Relaxed structures: CuInSe2

In CuInSe2, every Cu atom was replaced by Li, K or Ag. Each began in the structure of CuInSe2, and the atoms and the lattice relaxed within its symmetry.

CuInSe2 (P-4m2), relaxed in PBEsol (VASP):
{"group": "P-4m2", "cell": {"a": 4.103, "c": 5.737}, "sites": [["Cu", "1a", 0, 0, 0], ["In", "1c", 0.5, 0.5, 0.5], ["Se", "2g", 0, 0.5, 0.2167]]}

CuInSe2 (P-4m2), relaxed in WC (GPAW):
{"group": "P-4m2", "cell": {"a": 4.104, "c": 5.737}, "sites": [["Cu", "1a", 0, 0, 0], ["In", "1c", 0.5, 0.5, 0.5], ["Se", "2g", 0, 0.5, 0.2176]]}

CuInSe2 (P-4m2), relaxed in r2SCAN (GPAW):
{"group": "P-4m2", "cell": {"a": 4.125, "c": 5.786}, "sites": [["Cu", "1a", 0, 0, 0], ["In", "1c", 0.5, 0.5, 0.5], ["Se", "2g", 0, 0.5, 0.2216]]}

CuInSe2 (P-4m2), relaxed in optB88-vdW (CP2K):
{"group": "P-4m2", "cell": {"a": 4.196, "c": 5.861}, "sites": [["Cu", "1a", 0, 0, 0], ["In", "1c", 0.5, 0.5, 0.5], ["Se", "2g", 0, 0.5, 0.2186]]}

LiInSe2 (P-4m2), relaxed in WC (GPAW):
{"group": "P-4m2", "cell": {"a": 4.132, "c": 6.031}, "sites": [["In", "1c", 0.5, 0.5, 0.5], ["Li", "1a", 0, 0, 0], ["Se", "2g", 0, 0.5, 0.2394]]}

LiInSe2 (P-4m2), relaxed in optB88-vdW (CP2K):
{"group": "P-4m2", "cell": {"a": 4.211, "c": 6.012}, "sites": [["In", "1c", 0.5, 0.5, 0.5], ["Li", "1a", 0, 0, 0], ["Se", "2g", 0, 0.5, 0.2328]]}

KInSe2 (P-4m2), unstable to distortion according to a learned potential, relaxed in WC (GPAW):
{"group": "P-4m2", "cell": {"a": 4.189, "c": 7.789}, "sites": [["In", "1c", 0.5, 0.5, 0.5], ["K", "1a", 0, 0, 0], ["Se", "2g", 0, 0.5, 0.3015]]}

KInSe2 (P-4m2), unstable to distortion according to a learned potential, relaxed in r2SCAN (GPAW):
{"group": "P-4m2", "cell": {"a": 4.213, "c": 7.834}, "sites": [["In", "1c", 0.5, 0.5, 0.5], ["K", "1a", 0, 0, 0], ["Se", "2g", 0, 0.5, 0.3029]]}

KInSe2 (P-4m2), unstable to distortion according to a learned potential, relaxed in optB88-vdW (CP2K):
{"group": "P-4m2", "cell": {"a": 4.261, "c": 7.841}, "sites": [["In", "1c", 0.5, 0.5, 0.5], ["K", "1a", 0, 0, 0], ["Se", "2g", 0, 0.5, 0.2978]]}

AgInSe2 (P-4m2), relaxed in WC (GPAW):
{"group": "P-4m2", "cell": {"a": 4.206, "c": 6.163}, "sites": [["Ag", "1a", 0, 0, 0], ["In", "1c", 0.5, 0.5, 0.5], ["Se", "2g", 0, 0.5, 0.2478]]}

AgInSe2 (P-4m2), relaxed in optB88-vdW (CP2K):
{"group": "P-4m2", "cell": {"a": 4.285, "c": 6.358}, "sites": [["Ag", "1a", 0, 0, 0], ["In", "1c", 0.5, 0.5, 0.5], ["Se", "2g", 0, 0.5, 0.2506]]}
